Computed properties of Mg3Zn3Se5O (R32)

Mg3Zn3Se5O was modelled from MgZnO2 (P-6m2; itself made from MgO by substitution) by replacing 83.3% of the O by Se in an ordered pattern.

We optimised the atoms and lattice with plane-wave r2SCAN in VASP, keeping the symmetry. We then ran the hybrid HSE06 (VASP) on the result. For comparison we relaxed it with PBEsol (VASP) and the machine-learned potential MACE-MPA-0+D3(BJ).

Computing times, on virtual CPUs of a shared Intel Xeon server
Method | k-points | One run
r2SCAN (VASP) | 5×5×5 | 5.9 min on 4 CPUs
PBEsol (VASP) | 5×5×5 | 2.9 min on 1 CPU
HSE06 (VASP) | 3×3×3 | 4.7 min on 8 CPUs
MACE-MPA-0+D3(BJ) | n/a | under 1 s on 1 CPU
One run is the wall time to compute the 12-atom cell from scratch, at fixed geometry with those k-points, plus any analysis of its bands, orbitals and charges, which differs between methods.

A machine-learned potential finds that this structure, once disturbed, distorts and gains at least 95 meV per atom.

The crystal is trigonal (R32). Its primitive cell in extended XYZ format, in Å:
12
Lattice="4.2123 0 5.6127 -2.1062 3.648 5.6127 -2.1062 -3.648 5.6127" pbc="T T T"
Se 0 -2.297 5.613
Se 2.223 1.149 5.613
Se 1.989 1.149 11.225
Se -2.106 -1.216 8.601
Se 0 2.432 8.237
O 2.106 -1.216 8.419
Mg 2.106 -1.216 10.414
Mg 0 2.432 5.613
Mg 2.106 -1.216 6.425
Zn 0.045 -2.406 8.419
Zn 2.106 1.164 8.419
Zn -2.151 1.242 8.419

At 0 K, PBEsol finds it unstable, with imaginary vibration at the zone centre (down to 113i cm⁻¹).

Property | r2SCAN | HSE06 | PBEsol | MACE-MPA-0+D3(BJ)
Band gap (eV) | 0.10 | 0.58 | 0.00 | n/a
Formation energy (eV/atom) | −1.097 | n/a | −0.908 | −0.959
Volume per atom (Å³) | 21.56 | n/a | 21.36 | 21.10

The r2SCAN gap is so narrow that the bands may be crossed or inverted.